Relaxed structures: Y4IrAg3

Films of Y4IrAg3 with (110) faces were cut to different thicknesses. Each has the bulk's composition, and bare surfaces. Indices refer to the conventional cell of the ordered crystal (P4/mmm). The in-plane lattice was held at the bulk's, and all atoms relaxed.

Y4IrAg3 (P4/mmm), relaxed in PBEsol:
{"group": "P4/mmm", "cell": {"a": 3.497, "c": 14.419}, "sites": [["Ag", "1d", 0.5, 0.5, 0.5], ["Ag", "2h", 0.5, 0.5, 0.2444], ["Ir", "1c", 0.5, 0.5, 0], ["Y", "2g", 0, 0, 0.1117], ["Y", "2g", 0, 0, 0.3713]]}

Y4IrAg3 (P4/mmm), relaxed in r2SCAN+rVV10:
{"group": "P4/mmm", "cell": {"a": 3.52, "c": 14.504}, "sites": [["Ag", "1d", 0.5, 0.5, 0.5], ["Ag", "2h", 0.5, 0.5, 0.2442], ["Ir", "1c", 0.5, 0.5, 0], ["Y", "2g", 0, 0, 0.1116], ["Y", "2g", 0, 0, 0.3712]]}

The (110) surface of Y4IrAg3 (P4/mmm), 4.9 Å film, relaxed in r2SCAN:
16
Lattice="14.5855 0 0 0 5.0005 0 0 0 15.4727" pbc="T T F"
Y 5.455 2.5 6.414
Y 9.13 2.5 6.414
Y 1.601 2.5 6.486
Y 12.984 2.5 6.486
Ir 0 0 6.772
Ag 3.634 0 6.796
Ag 7.293 0 6.761
Ag 10.952 0 6.796
Ir 0 2.5 8.701
Ag 3.634 2.5 8.676
Ag 7.293 2.5 8.712
Ag 10.952 2.5 8.676
Y 1.601 0 8.987
Y 12.984 0 8.987
Y 5.455 0 9.059
Y 9.13 0 9.059

The (110) surface of Y4IrAg3 (P4/mmm), 4.9 Å film, relaxed in PBEsol:
16
Lattice="14.4184 0 0 0 4.9456 0 0 0 15.4727" pbc="T T F"
Y 5.388 2.473 6.417
Y 9.03 2.473 6.417
Y 1.59 2.473 6.485
Y 12.828 2.473 6.485
Ir 0 0 6.786
Ag 3.589 0 6.815
Ag 7.209 0 6.787
Ag 10.829 0 6.815
Ir 0 2.473 8.687
Ag 3.589 2.473 8.658
Ag 7.209 2.473 8.685
Ag 10.829 2.473 8.658
Y 1.59 0 8.988
Y 12.828 0 8.988
Y 5.388 0 9.056
Y 9.03 0 9.056

The (110) surface of Y4IrAg3 (P4/mmm), 4.9 Å film, relaxed in r2SCAN+rVV10:
16
Lattice="14.5046 0 0 0 4.9784 0 0 0 15.4727" pbc="T T F"
Y 5.422 2.489 6.402
Y 9.082 2.489 6.402
Y 1.597 2.489 6.476
Y 12.907 2.489 6.476
Ir 0 0 6.776
Ag 3.609 0 6.806
Ag 7.252 0 6.774
Ag 10.895 0 6.806
Ir 0 2.489 8.697
Ag 3.609 2.489 8.666
Ag 7.252 2.489 8.698
Ag 10.895 2.489 8.666
Y 1.597 0 8.996
Y 12.907 0 8.996
Y 5.422 0 9.07
Y 9.082 0 9.07

The (110) surface of Y4IrAg3 (P4/mmm), 7.4 Å film, relaxed in r2SCAN:
24
Lattice="14.5855 0 0 0 5.0005 0 0 0 17.9453" pbc="T T F"
Y 5.451 2.5 6.402
Y 9.134 2.5 6.402
Y 1.609 2.5 6.511
Y 12.977 2.5 6.511
Ag 7.293 0 6.617
Ir 0 0 6.748
Ag 3.6 0 6.655
Ag 10.986 0 6.655
Y 1.637 0 8.973
Y 5.451 0 8.973
Y 9.134 0 8.973
Y 12.949 0 8.973
Ir 0 2.5 8.973
Ag 3.656 2.5 8.973
Ag 7.293 2.5 8.973
Ag 10.929 2.5 8.973
Ir 0 0 11.197
Ag 3.6 0 11.29
Ag 7.293 0 11.328
Ag 10.986 0 11.29
Y 1.609 2.5 11.434
Y 12.977 2.5 11.434
Y 5.451 2.5 11.543
Y 9.134 2.5 11.543

The (110) surface of Y4IrAg3 (P4/mmm), 7.4 Å film, relaxed in PBEsol:
24
Lattice="14.4184 0 0 0 4.9456 0 0 0 17.9453" pbc="T T F"
Y 5.383 2.473 6.431
Y 9.035 2.473 6.431
Y 1.597 2.473 6.528
Y 12.822 2.473 6.528
Ag 3.553 0 6.683
Ag 7.209 0 6.656
Ag 10.865 0 6.683
Ir 0 0 6.763
Y 1.626 0 8.973
Y 5.383 0 8.973
Y 9.036 0 8.973
Y 12.792 0 8.973
Ir 0 2.473 8.973
Ag 3.601 2.473 8.973
Ag 7.209 2.473 8.973
Ag 10.818 2.473 8.973
Ir 0 0 11.183
Ag 3.553 0 11.263
Ag 7.209 0 11.29
Ag 10.865 0 11.263
Y 1.597 2.473 11.417
Y 12.822 2.473 11.417
Y 5.383 2.473 11.515
Y 9.035 2.473 11.515

The (110) surface of Y4IrAg3 (P4/mmm), 7.4 Å film, relaxed in r2SCAN+rVV10:
24
Lattice="14.5046 0 0 0 4.9784 0 0 0 17.9453" pbc="T T F"
Y 5.418 2.489 6.4
Y 9.087 2.489 6.4
Y 1.605 2.489 6.506
Y 12.899 2.489 6.506
Ag 7.252 0 6.632
Ag 3.573 0 6.666
Ag 10.931 0 6.666
Ir 0 0 6.752
Y 1.633 0 8.973
Y 5.419 0 8.973
Y 9.086 0 8.973
Y 12.871 0 8.973
Ir 0 2.489 8.973
Ag 3.628 2.489 8.973
Ag 7.252 2.489 8.973
Ag 10.877 2.489 8.973
Ir 0 0 11.193
Ag 3.573 0 11.28
Ag 7.252 0 11.313
Ag 10.931 0 11.28
Y 1.605 2.489 11.44
Y 12.899 2.489 11.44
Y 5.418 2.489 11.545
Y 9.087 2.489 11.545

The (110) surface of Y4IrAg3 (P4/mmm), 9.9 Å film, relaxed in r2SCAN:
32
Lattice="14.5855 0 0 0 5.0005 0 0 0 20.418" pbc="T T F"
Y 5.442 2.5 6.313
Y 9.143 2.5 6.313
Y 1.6 2.5 6.512
Y 12.985 2.5 6.512
Ag 7.293 0 6.595
Ag 3.592 0 6.683
Ag 10.993 0 6.683
Ir 0 0 6.824
Ag 7.293 2.5 8.705
Ag 3.682 2.5 8.774
Ag 10.904 2.5 8.774
Ir 0 2.5 8.921
Y 1.66 0 9.023
Y 5.461 0 8.975
Y 9.124 0 8.975
Y 12.925 0 9.023
Y 1.66 2.5 11.395
Y 5.461 2.5 11.443
Y 9.124 2.5 11.443
Y 12.925 2.5 11.395
Ir 0 0 11.497
Ag 3.682 0 11.644
Ag 10.904 0 11.644
Ag 7.293 0 11.713
Ir 0 2.5 13.594
Ag 3.592 2.5 13.735
Ag 10.993 2.5 13.735
Ag 7.293 2.5 13.823
Y 1.6 0 13.906
Y 12.985 0 13.906
Y 5.442 0 14.105
Y 9.143 0 14.105

The (110) surface of Y4IrAg3 (P4/mmm), 9.9 Å film, relaxed in PBEsol:
32
Lattice="14.4184 0 0 0 4.9456 0 0 0 20.418" pbc="T T F"
Y 5.373 2.473 6.351
Y 9.045 2.473 6.351
Y 1.589 2.473 6.533
Y 12.829 2.473 6.533
Ag 3.548 0 6.73
Ag 7.209 0 6.652
Ag 10.871 0 6.73
Ir 0 0 6.853
Ag 7.209 2.473 8.706
Ag 3.633 2.473 8.777
Ag 10.785 2.473 8.777
Ir 0 2.473 8.918
Y 1.648 0 9.038
Y 5.396 0 8.998
Y 9.023 0 8.998
Y 12.771 0 9.038
Y 1.648 2.473 11.38
Y 5.396 2.473 11.419
Y 9.023 2.473 11.419
Y 12.771 2.473 11.38
Ir 0 0 11.5
Ag 3.633 0 11.641
Ag 10.785 0 11.641
Ag 7.209 0 11.712
Ir 0 2.473 13.565
Ag 3.548 2.473 13.688
Ag 10.871 2.473 13.688
Ag 7.209 2.473 13.766
Y 1.589 0 13.885
Y 12.829 0 13.885
Y 5.373 0 14.067
Y 9.045 0 14.067

The (110) surface of Y4IrAg3 (P4/mmm), 9.9 Å film, relaxed in r2SCAN+rVV10:
32
Lattice="14.5046 0 0 0 4.9784 0 0 0 20.418" pbc="T T F"
Y 5.409 2.489 6.314
Y 9.096 2.489 6.314
Y 1.597 2.489 6.509
Y 12.907 2.489 6.509
Ag 7.252 0 6.618
Ag 3.568 0 6.701
Ag 10.937 0 6.701
Ir 0 0 6.834
Ag 7.252 2.489 8.703
Ag 3.655 2.489 8.775
Ag 10.85 2.489 8.775
Ir 0 2.489 8.924
Y 1.657 0 9.031
Y 5.431 0 8.986
Y 9.073 0 8.986
Y 12.847 0 9.031
Y 1.657 2.489 11.387
Y 5.431 2.489 11.432
Y 9.073 2.489 11.432
Y 12.847 2.489 11.387
Ir 0 0 11.494
Ag 3.655 0 11.643
Ag 10.85 0 11.643
Ag 7.252 0 11.715
Ir 0 2.489 13.584
Ag 3.568 2.489 13.717
Ag 10.937 2.489 13.717
Ag 7.252 2.489 13.8
Y 1.597 0 13.909
Y 12.907 0 13.909
Y 5.409 0 14.104
Y 9.096 0 14.104

The (110) surface of Y4IrAg3 (P4/mmm), 12.4 Å film, relaxed in r2SCAN:
40
Lattice="14.5855 0 0 0 5.0005 0 0 0 22.8907" pbc="T T F"
Y 5.437 2.5 6.321
Y 9.148 2.5 6.321
Y 1.592 2.5 6.51
Y 12.994 2.5 6.51
Ag 7.293 0 6.559
Ag 3.573 0 6.653
Ag 11.012 0 6.653
Ir 0 0 6.796
Ag 3.655 2.5 8.818
Ag 7.293 2.5 8.776
Ag 10.93 2.5 8.818
Y 5.452 0 8.923
Y 9.134 0 8.923
Y 1.645 0 9.009
Y 12.94 0 9.009
Ir 0 2.5 8.957
Ir 0 0 11.445
Ag 3.652 0 11.445
Ag 7.293 0 11.445
Ag 10.933 0 11.445
Y 1.659 2.5 11.445
Y 5.454 2.5 11.445
Y 9.132 2.5 11.445
Y 12.927 2.5 11.445
Y 1.645 0 13.882
Y 12.94 0 13.882
Ir 0 2.5 13.934
Y 5.452 0 13.967
Y 9.134 0 13.967
Ag 3.655 2.5 14.073
Ag 7.293 2.5 14.115
Ag 10.93 2.5 14.073
Ir 0 0 16.095
Ag 3.573 0 16.237
Ag 11.012 0 16.237
Ag 7.293 0 16.332
Y 1.592 2.5 16.38
Y 12.994 2.5 16.38
Y 5.437 2.5 16.569
Y 9.148 2.5 16.569

The (110) surface of Y4IrAg3 (P4/mmm), 12.4 Å film, relaxed in PBEsol:
40
Lattice="14.4184 0 0 0 4.9456 0 0 0 22.8907" pbc="T T F"
Y 5.37 2.473 6.379
Y 9.048 2.473 6.379
Y 1.583 2.473 6.545
Y 12.835 2.473 6.545
Ag 7.209 0 6.629
Ag 3.529 0 6.709
Ag 10.889 0 6.709
Ir 0 0 6.834
Ag 3.602 2.473 8.843
Ag 7.209 2.473 8.803
Ag 10.816 2.473 8.843
Y 1.634 0 9.031
Y 5.384 0 8.96
Y 9.034 0 8.96
Y 12.784 0 9.031
Ir 0 2.473 8.97
Ir 0 0 11.445
Ag 3.601 0 11.445
Ag 7.209 0 11.445
Ag 10.817 0 11.445
Y 1.644 2.473 11.445
Y 5.387 2.473 11.445
Y 9.032 2.473 11.445
Y 12.775 2.473 11.445
Y 1.634 0 13.859
Y 5.384 0 13.931
Y 9.034 0 13.931
Y 12.784 0 13.859
Ir 0 2.473 13.92
Ag 3.602 2.473 14.047
Ag 10.816 2.473 14.047
Ag 7.209 2.473 14.088
Ir 0 0 16.056
Ag 3.529 0 16.182
Ag 10.889 0 16.182
Ag 7.209 0 16.262
Y 1.583 2.473 16.346
Y 12.835 2.473 16.346
Y 5.37 2.473 16.511
Y 9.048 2.473 16.511

The (110) surface of Y4IrAg3 (P4/mmm), 12.4 Å film, relaxed in r2SCAN+rVV10:
40
Lattice="14.5046 0 0 0 4.9784 0 0 0 22.8907" pbc="T T F"
Y 5.403 2.489 6.329
Y 9.102 2.489 6.329
Y 1.589 2.489 6.514
Y 12.915 2.489 6.514
Ag 7.252 0 6.588
Ag 3.548 0 6.676
Ag 10.956 0 6.676
Ir 0 0 6.811
Ag 3.627 2.489 8.829
Ag 7.252 2.489 8.782
Ag 10.878 2.489 8.829
Y 5.419 0 8.938
Y 9.086 0 8.938
Y 1.642 0 9.02
Y 12.862 0 9.02
Ir 0 2.489 8.968
Ir 0 0 11.445
Ag 3.626 0 11.445
Ag 7.252 0 11.445
Ag 10.879 0 11.445
Y 1.657 2.489 11.445
Y 5.424 2.489 11.445
Y 9.081 2.489 11.445
Y 12.848 2.489 11.445
Y 1.642 0 13.871
Y 12.862 0 13.871
Ir 0 2.489 13.922
Y 5.419 0 13.952
Y 9.086 0 13.952
Ag 3.627 2.489 14.061
Ag 7.252 2.489 14.108
Ag 10.878 2.489 14.061
Ir 0 0 16.08
Ag 3.548 0 16.215
Ag 10.956 0 16.215
Ag 7.252 0 16.302
Y 1.589 2.489 16.377
Y 12.915 2.489 16.377
Y 5.403 2.489 16.561
Y 9.102 2.489 16.561
